HfGeSi2O8 (Cmm2)

This crystal was derived from SnGeSi2O8 (Cmm2; itself made from SiO2 by substitution) by replacing Sn by Hf.

How was it computed?
The geometry is from PBEsol (VASP, 520 eV cutoff) under symmetry constraints. Single-point runs followed with G0W0@PBE (VASP). Values from the machine-learned potential MACE-MPA-0 follow a separate relaxation.

Computing times, on virtual CPUs of a shared server
Method | k-points | One run
PBEsol (VASP) | 6×6×5 | not given
r2SCAN (GPAW) | 6×6×5 | 2.7 min on 8 CPUs
HSE06 (VASP) | 4×4×3 | not given
G0W0@PBE (VASP) | 3×3×2 | not given
MACE-MPA-0 | n/a | under 1 s on 1 CPU
One run is the wall time to compute the 12-atom cell from scratch, at fixed geometry with those k-points, plus any analysis of its bands, orbitals and charges, which differs between methods.

The G0W0@PBE gap is rough, as its k-mesh is coarse.

Where are the atoms?
data_HfGeSi2O8
_symmetry_space_group_name_H-M 'Cmm2'
_symmetry_Int_Tables_number 35
_cell_length_a 6.128
_cell_length_b 6.322
_cell_length_c 5.792
_cell_angle_alpha 90
_cell_angle_beta 90
_cell_angle_gamma 90
loop_
_atom_site_label
_atom_site_fract_x
_atom_site_fract_y
_atom_site_fract_z
O1 0.3056 0 0.9704
O2 0 0.1779 0.2641
O3 0.2955 0 0.5272
O4 0 0.1992 0.7387
Si1 0 0.5 0.7449
Si2 0 0 0.5119
Ge1 0 0 0.9885
Hf1 0 0.5 0.2538

Hf has 6 O at 2.02 to 2.04 Å; Si has 6 O at 1.77 to 1.90 Å; Ge has 6 O at 1.88 to 1.95 Å.

What does the calculation predict?
Property | Method and value
Band gap (eV) | PBEsol gives 2.63, G0W0@PBE gives 4.89
Formation energy (eV/atom) | PBEsol gives −2.648, MACE-MPA-0 gives −2.662
Volume per atom (Å³) | PBEsol gives 9.35, MACE-MPA-0 gives 9.49
Bulk modulus (GPa) | PBEsol gives 253, MACE-MPA-0 gives 241
Harmonic-mean electron mass (m_e) | PBEsol gives 0.434
Harmonic-mean hole mass (m_e) | PBEsol gives 1.64

In PBEsol the gap is direct; the valence edge is mainly O p.

What is known of its stability?
At 0 K, MACE-MPA-0 finds no imaginary vibration in a supercell of 48 atoms.